Cubic CrBiO3 from first principles

This crystal was derived from TiBiO3 (R-3m; itself made from BiFeO3 by substitution) by replacing Ti by Cr.

Structure relaxed by r2SCAN in our DFT code. Also run on that structure: RPA@r2SCAN (VASP). Relaxed separately: PBEsol (our DFT code).

Computing times, on virtual CPUs of a shared AMD EPYC server
Method | k-points | One run
r2SCAN (our DFT code) | 9×9×9 | 20 s on 1 CPU
r2SCAN (GPAW) | 9×9×9 | not given
PBEsol (our DFT code) | 9×9×9 | 12 s on 1 CPU
TASK (VASP) | 9×9×9 | not given
r2SCAN+rVV10 (our DFT code) | 9×9×9 | 12 s on 1 CPU
HSE06 (our DFT code) | 7×7×7 | 32 s on 2 CPUs
RPA@r2SCAN (VASP) | n/a | not given
PBEsol+DMFT (w2dynamics) | 18×18×18 | not given
One run is the wall time to compute the 5-atom cell from scratch, at fixed geometry with those k-points, plus any analysis of its bands, orbitals and charges, which differs between methods. The RPA's time for a cell covers about twenty starts of its program, on the primitive cell and several k-meshes, which count as one run. DMFT's k-points and times are for primitive cells, which can have fewer atoms, and one run covers its bands and all the iterations of its loop.

A machine-learned potential finds that this structure, once disturbed, distorts and gains at least 172 meV per atom. r2SCAN often misses the gap of magnetic compounds like this one. The RPA's numerical error is about 5 meV per atom in a crystal with a clear gap and 15 in one without (40 in a magnetic metal), or at times three times that, so it doesn't resolve smaller differences. Its formation energies count from magnetic elements whose own energies can be 0.1 to 0.2 eV per atom off. Bulk CrBiO3 was computed with parallel spins. At its relaxed geometry under PBEsol, the lower of two antiparallel starts ends about 155 meV per magnetic atom lower, so the moment, gap and stability given are not the ground state's.

data_CrBiO3
_symmetry_space_group_name_H-M 'Pm-3m'
_symmetry_Int_Tables_number 221
_cell_length_a 3.859
_cell_length_b 3.859
_cell_length_c 3.859
_cell_angle_alpha 90
_cell_angle_beta 90
_cell_angle_gamma 90
loop_
_atom_site_label
_atom_site_fract_x
_atom_site_fract_y
_atom_site_fract_z
O1 0 0.5 0.5
Cr1 0.5 0.5 0.5
Bi1 0 0 0

Property | Method and value
Formation energy (eV/atom) | r2SCAN gives −1.677, PBEsol gives −1.478, RPA@r2SCAN gives −1.623
Spin moment per atom (μB) | r2SCAN gives 0.60, PBEsol gives 0.58
Volume per atom (Å³) | r2SCAN gives 11.49, PBEsol gives 11.29
Bulk modulus (GPa) | PBEsol gives 204

It has no band gap in r2SCAN. Dynamical mean-field theory (PBEsol+DMFT in w2dynamics; U = 5.7 eV and J = 0.7 eV on Cr d; a static U of 8 eV on O p) describes the paramagnet at 600 K. Such results depend on U and J, and a gap is typically 0.6 eV off. The paramagnet is an insulator, whose states are 75% Cr d just below the gap and 6% just above. It has a gap of about 0.9 eV and unscreened d moments of up to 2.9 μB.

At 0 K, PBEsol finds it unstable in this magnetic order.